Sc4TiSe3 (Cmmm)

Sc4TiSe3 was modelled from Sc4GeSe3 (Cmmm) by replacing Ge by Ti.

How was it computed?
The geometry is from r2SCAN (our DFT code, 500 eV cutoff) under symmetry constraints. Single-point runs followed with PBEsol+SOC (VASP). Values from the hybrid HSE06 (our DFT code) and PBEsol (our DFT code) follow a separate relaxation.

Computing times, on virtual CPUs of a shared AMD EPYC server
Method | k-points | One run
r2SCAN (our DFT code) | 6×6×9 | 2 min on 1 CPU
PBEsol (our DFT code) | 6×6×9 | 70 s on 1 CPU
PBEsol+SOC (VASP) | 6×6×9 | not given
MS2 (VASP) | 6×6×9 | not given
MVS (VASP) | 6×6×9 | not given
HSE06 (our DFT code) | 5×5×7 | 68 s on 8 CPUs
One run is the wall time to compute the 8-atom cell from scratch, at fixed geometry with those k-points, plus any analysis of its bands, orbitals and charges, which differs between methods.

r2SCAN tends to overstate a metal's moments. HSE06 tends to make a metal's bands too wide and its moments too large, so a GGA is often nearer to measurement. The density of states is a broadened average over interpolated bands, and can be 20% or more from the value at the Fermi level itself. Bulk Sc4TiSe3 was computed with parallel spins. At its relaxed geometry under PBEsol, the lower of two antiparallel starts ends about 20 meV per magnetic atom lower, so the moment, gap and stability given are not the ground state's.

Where are the atoms?
The crystal is orthorhombic (Cmmm). Its primitive cell in POSCAR format:
Sc4TiSe3
1.0
4.1637 -5.546 0
4.1637 5.546 0
0 0 3.6838
Sc Ti Se
4 1 3
Direct
0.2383 0.2383 0
0.7617 0.7617 0
0.7473 0.2527 0.5
0.2527 0.7473 0.5
0.5 0.5 0.5
0 0 0.5
0 0.5 0
0.5 0 0

What does the calculation predict?
Property | r2SCAN | HSE06 | PBEsol | PBEsol+SOC
Formation energy (eV/atom) | −1.070 | −1.035 | −0.936 | n/a
Spin moment per atom (μB) | 0.44 | 0.48 | 0.37 | 0.39
Volume per atom (Å³) | 21.27 | 21.19 | 20.31 | n/a
Density of states at E_F (states/eV per atom) | 0.60 | 0.44 | 0.76 | 0.78
Highest phonon at Γ (cm⁻¹) | n/a | n/a | 273 | n/a

It has no band gap in r2SCAN, and the states at the Fermi level are mainly Sc d. It has none in HSE06 either.

What is known of its stability?
At 0 K, r2SCAN finds almost no stiffness against one strain.